Relaxed structures: Lu2Si2O7

In Lu2Si2O7, one Si atom in 6 was replaced by Ni or Cu. All runs used one cell of 33 atoms, in which the atoms and the lattice relaxed.

Lu2Si2O7 (C2/m), relaxed in HISS:
{"group": "C2/m", "cell": {"a": 6.744, "b": 8.842, "c": 4.714, "beta": 102.04}, "sites": [["Lu", "4g", 0, 0.308, 0], ["O", "2c", 0, 0, 0.5], ["O", "4i", 0.1166, 0.5, 0.2861], ["O", "8j", 0.2354, 0.1504, 0.2197], ["Si", "4i", 0.2194, 0, 0.4109]]}

Ni substituting for Si in Lu2Si2O7 (C2/m), 1 in 6, spin-polarized, relaxed in HSE06:
33
Lattice="5.8041 0 4.6505 4.3938 -4.4497 -4.6738 4.3938 4.4497 -4.6738" pbc="T T T"
Ni 9.934 0 -7.434
O 8.233 0 -6.975
Si 6.667 0 -6.575
O 10.771 0 -5.905
O 6.372 -1.344 -5.703
O 6.372 1.344 -5.703
Lu 7.809 -2.728 -4.716
Lu 7.809 2.728 -4.716
O 5.829 -2.998 -3.73
O 9.179 -1.338 -3.677
O 9.179 1.338 -3.677
O 5.829 2.998 -3.73
O 4.885 0 -3.333
O 11.676 0 -3.339
Si 8.87 0 -2.789
O 7.293 0 -2.393
Si 5.729 0 -1.943
O 9.665 0 -1.371
O 2.876 0 -1.329
O 8.809 -3.11 -1.041
O 5.444 -1.335 -1.041
O 5.444 1.335 -1.041
O 8.809 3.11 -1.041
Lu 6.809 -2.716 0.035
Lu 10.178 -1.691 -0.034
Lu 10.178 1.691 -0.034
Lu 6.809 2.716 0.035
O 8.18 -1.332 1.026
O 8.18 1.332 1.026
O 3.889 0 1.328
Si 7.868 0 1.916
O 6.285 0 2.311
Si 4.706 0 2.738

Ni substituting for Si in Lu2Si2O7 (C2/m), 1 in 6, spin-polarized, relaxed in PBEsol:
33
Lattice="5.7738 0 4.6528 4.3734 -4.424 -4.6793 4.3734 4.424 -4.6793" pbc="T T T"
Ni 9.908 0 -7.443
O 8.195 0 -6.993
Si 6.621 0 -6.581
O 10.746 0 -5.892
O 6.336 -1.354 -5.707
O 6.336 1.354 -5.707
Lu 7.769 -2.708 -4.718
Lu 7.769 2.708 -4.718
O 5.813 -2.955 -3.741
O 9.145 -1.346 -3.683
O 9.145 1.346 -3.683
O 5.813 2.955 -3.741
O 11.605 0 -3.355
O 4.841 0 -3.347
Si 8.842 0 -2.79
O 7.26 0 -2.391
Si 5.686 0 -1.947
O 9.646 0 -1.366
O 2.877 0 -1.322
O 8.756 -3.074 -1.043
O 5.403 -1.342 -1.04
O 5.403 1.342 -1.04
O 8.756 3.074 -1.043
Lu 6.77 -2.699 0.02
Lu 10.126 -1.689 -0.032
Lu 10.126 1.689 -0.032
Lu 6.77 2.699 0.02
O 8.148 -1.341 1.02
O 8.148 1.341 1.02
O 3.85 0 1.316
Si 7.838 0 1.913
O 6.25 0 2.31
Si 4.664 0 2.738

Ni substituting for Si in Lu2Si2O7 (C2/m), 1 in 6, spin-polarized, relaxed in r2SCAN:
33
Lattice="5.7941 0 4.6517 4.3849 -4.4287 -4.6733 4.3849 4.4287 -4.6733" pbc="T T T"
Ni 9.935 0 -7.429
O 8.218 0 -6.99
Si 6.653 0 -6.579
O 10.757 0 -5.879
O 6.358 -1.344 -5.708
O 6.358 1.344 -5.708
Lu 7.792 -2.708 -4.715
Lu 7.792 2.708 -4.715
O 5.829 -2.962 -3.729
O 9.167 -1.339 -3.669
O 9.167 1.339 -3.669
O 5.829 2.962 -3.729
O 4.87 0 -3.337
O 11.653 0 -3.341
Si 8.857 0 -2.78
O 7.28 0 -2.389
Si 5.713 0 -1.946
O 9.654 0 -1.363
O 2.867 0 -1.323
O 8.788 -3.088 -1.041
O 5.426 -1.334 -1.042
O 5.426 1.334 -1.042
O 8.788 3.088 -1.041
Lu 6.793 -2.7 0.031
Lu 10.158 -1.689 -0.029
Lu 10.158 1.689 -0.029
Lu 6.793 2.7 0.031
O 8.171 -1.333 1.03
O 8.171 1.333 1.03
O 3.867 0 1.326
Si 7.853 0 1.919
O 6.268 0 2.304
Si 4.688 0 2.735

Cu substituting for Si in Lu2Si2O7 (C2/m), 1 in 6, spin-polarized, relaxed in HSE06:
33
Lattice="5.7971 0 4.6396 4.3967 -4.453 -4.6729 4.3967 4.453 -4.6729" pbc="T T T"
Cu 9.908 0 -7.446
O 8.309 0 -6.672
Si 6.687 0 -6.546
O 10.869 0 -5.935
O 6.346 -1.356 -5.704
O 6.346 1.356 -5.704
Lu 7.815 -2.731 -4.732
Lu 7.815 2.731 -4.732
O 5.808 -2.984 -3.73
O 9.185 -1.34 -3.681
O 9.185 1.34 -3.681
O 5.808 2.984 -3.73
O 11.771 0 -3.361
O 4.871 0 -3.344
Si 8.857 0 -2.808
O 7.281 0 -2.42
Si 5.718 0 -1.958
O 9.654 0 -1.393
O 2.874 0 -1.342
O 8.811 -3.11 -1.059
O 5.439 -1.335 -1.053
O 5.439 1.335 -1.053
O 8.811 3.11 -1.059
Lu 10.151 -1.684 -0.059
Lu 10.151 1.684 -0.059
Lu 6.8 -2.725 0.017
Lu 6.8 2.725 0.017
O 8.164 -1.332 1.006
O 8.164 1.332 1.006
O 3.895 0 1.291
Si 7.849 0 1.897
O 6.271 0 2.296
Si 4.688 0 2.717

Cu substituting for Si in Lu2Si2O7 (C2/m), 1 in 6, spin-polarized, relaxed in PBEsol:
33
Lattice="5.7703 0 4.6397 4.38 -4.4178 -4.6775 4.38 4.4178 -4.6775" pbc="T T T"
Cu 9.853 0 -7.446
O 8.275 0 -6.577
Si 6.639 0 -6.549
O 10.864 0 -5.948
O 6.294 -1.373 -5.72
O 6.294 1.373 -5.72
Lu 7.776 -2.7 -4.733
Lu 7.776 2.7 -4.733
O 5.797 -2.943 -3.738
O 9.165 -1.346 -3.689
O 9.165 1.346 -3.689
O 5.797 2.943 -3.738
O 4.832 0 -3.36
O 11.73 0 -3.387
Si 8.837 0 -2.809
O 7.252 0 -2.426
Si 5.68 0 -1.964
O 9.64 0 -1.387
O 2.884 0 -1.336
O 8.764 -3.065 -1.07
O 5.403 -1.343 -1.058
O 5.403 1.343 -1.058
O 8.764 3.065 -1.07
Lu 10.11 -1.685 -0.056
Lu 10.11 1.685 -0.056
Lu 6.77 -2.705 -0.002
Lu 6.77 2.705 -0.002
O 8.138 -1.34 0.997
O 8.138 1.34 0.997
O 3.877 0 1.264
Si 7.826 0 1.895
O 6.247 0 2.304
Si 4.651 0 2.706

Cu substituting for Si in Lu2Si2O7 (C2/m), 1 in 6, spin-polarized, relaxed in r2SCAN:
33
Lattice="5.7915 0 4.6374 4.3919 -4.4252 -4.6701 4.3919 4.4252 -4.6701" pbc="T T T"
Cu 9.895 0 -7.43
O 8.295 0 -6.619
Si 6.67 0 -6.545
O 10.862 0 -5.922
O 6.321 -1.36 -5.711
O 6.321 1.36 -5.711
Lu 7.802 -2.704 -4.727
Lu 7.802 2.704 -4.727
O 5.811 -2.953 -3.727
O 9.186 -1.34 -3.674
O 9.186 1.34 -3.674
O 5.811 2.953 -3.727
O 11.767 0 -3.369
O 4.862 0 -3.348
Si 8.854 0 -2.8
O 7.274 0 -2.421
Si 5.709 0 -1.962
O 9.649 0 -1.384
O 2.875 0 -1.336
O 8.797 -3.082 -1.067
O 5.427 -1.335 -1.057
O 5.427 1.335 -1.057
O 8.797 3.082 -1.067
Lu 10.142 -1.685 -0.054
Lu 10.142 1.685 -0.054
Lu 6.793 -2.706 0.009
Lu 6.793 2.706 0.009
O 8.164 -1.332 1.008
O 8.164 1.332 1.008
O 3.89 0 1.28
Si 7.846 0 1.899
O 6.267 0 2.293
Si 4.681 0 2.706

Cu substituting for Si in Lu2Si2O7 (C2/m), 1 in 6, spin-polarized, relaxed in HISS:
33
Lattice="5.784 0 4.6254 4.38 -4.4413 -4.6502 4.38 4.4413 -4.6502" pbc="T T T"
Cu 9.878 0 -7.421
O 8.273 0 -6.7
Si 6.67 0 -6.522
O 10.832 0 -5.902
O 6.328 -1.346 -5.677
O 6.328 1.346 -5.677
Lu 7.788 -2.72 -4.706
Lu 7.788 2.72 -4.706
O 5.795 -2.968 -3.704
O 9.155 -1.333 -3.656
O 9.155 1.333 -3.656
O 5.795 2.968 -3.704
O 4.855 0 -3.322
O 11.719 0 -3.334
Si 8.829 0 -2.786
O 7.257 0 -2.405
Si 5.701 0 -1.946
O 9.618 0 -1.377
O 2.861 0 -1.332
O 8.779 -3.107 -1.046
O 5.424 -1.326 -1.042
O 5.424 1.326 -1.042
O 8.779 3.107 -1.046
Lu 10.123 -1.681 -0.05
Lu 10.123 1.681 -0.05
Lu 6.78 -2.709 0.033
Lu 6.78 2.709 0.033
O 8.142 -1.324 1.015
O 8.142 1.324 1.015
O 3.882 0 1.295
Si 7.828 0 1.902
O 6.254 0 2.293
Si 4.675 0 2.711
